Monoclinic MnV2Te4 from first principles

MnV2Te4 was derived from TiV2Te4 (C2/m) by replacing Ti by Zr, then replacing Zr by Mn.

We optimised the atoms and lattice with plane-wave PBEsol in GPAW, keeping the symmetry. We then ran r2SCAN (VASP) on the result. For comparison we relaxed it with the machine-learned potential PET-OMat-S.

Computing times, on virtual CPUs of a shared Intel Xeon server
Method | k-points | One run
PBEsol (GPAW) | 10×7×10 | 16 min on 8 CPUs
r2SCAN (VASP) | 10×7×10 | not given
PET-OMat-S | n/a | under 1 s on 1 CPU
PBEsol+DMFT (w2dynamics) | 10×6×10 | not given
One run is the wall time to compute the 7-atom cell from scratch, at fixed geometry with those k-points, plus any analysis of its bands, orbitals and charges, which differs between methods. DMFT's k-points and times are for primitive cells, which can have fewer atoms, and one run covers its bands and all the iterations of its loop.

To within 0.02 Å, the relaxed crystal has the higher symmetry C2/m. In a test of crystals so near a higher symmetry, about one in twenty had stopped over 1 meV per atom short of its minimum. The formation energy's elemental references include antiferromagnetic fcc Mn. Bulk MnV2Te4 was computed with one antiparallel order, which can lower its symmetry. At its relaxed geometry under PBEsol, the parallel order ends within 15 meV per magnetic atom, so the true order is left open.

Method | Formation energy (eV/atom) | Spin moment per atom (μB) | Volume per atom (Å³) | Bulk modulus (GPa)
PBEsol | −0.262 | 0.45 | 20.80 | n/a
PET-OMat-S | −0.300 | n/a | 24.71 | 41
r2SCAN | n/a | 0.55 | n/a | n/a

It has no band gap in PBEsol, and the states at the Fermi level are mainly V d and Mn d. In VASP, PBEsol gives a spin moment per atom of 0.51 μB. Dynamical mean-field theory (PBEsol+DMFT in w2dynamics; U = 6 eV and J = 0.76 eV on Mn d; U = 4.9 eV and J = 0.64 eV on V d; a static U of 2 eV on Te p) describes the paramagnet at 600 K. Such results depend on U and J, and some true Mott insulators stay metals. The paramagnet is a bad metal, in which d electrons of Mn scatter too strongly to form quasiparticles, so it has no mass enhancement. It has unscreened d moments of up to 3.3 μB.

At 0 K, PET-OMat-S finds no imaginary vibration in a supercell of 28 atoms.

data_MnV2Te4
_symmetry_space_group_name_H-M 'Cm'
_symmetry_Int_Tables_number 8
_cell_length_a 13.877
_cell_length_b 3.57
_cell_length_c 6.551
_cell_angle_alpha 90
_cell_angle_beta 116.15
_cell_angle_gamma 90
loop_
_atom_site_label
_atom_site_fract_x
_atom_site_fract_y
_atom_site_fract_z
Mn1 0.9999 0 0.9999
V1 0.7449 0 0.6808
V2 0.2552 0 0.3192
Te1 0.8979 0 0.5549
Te2 0.1022 0 0.4452
Te3 0.6414 0 0.9731
Te4 0.3585 0 0.027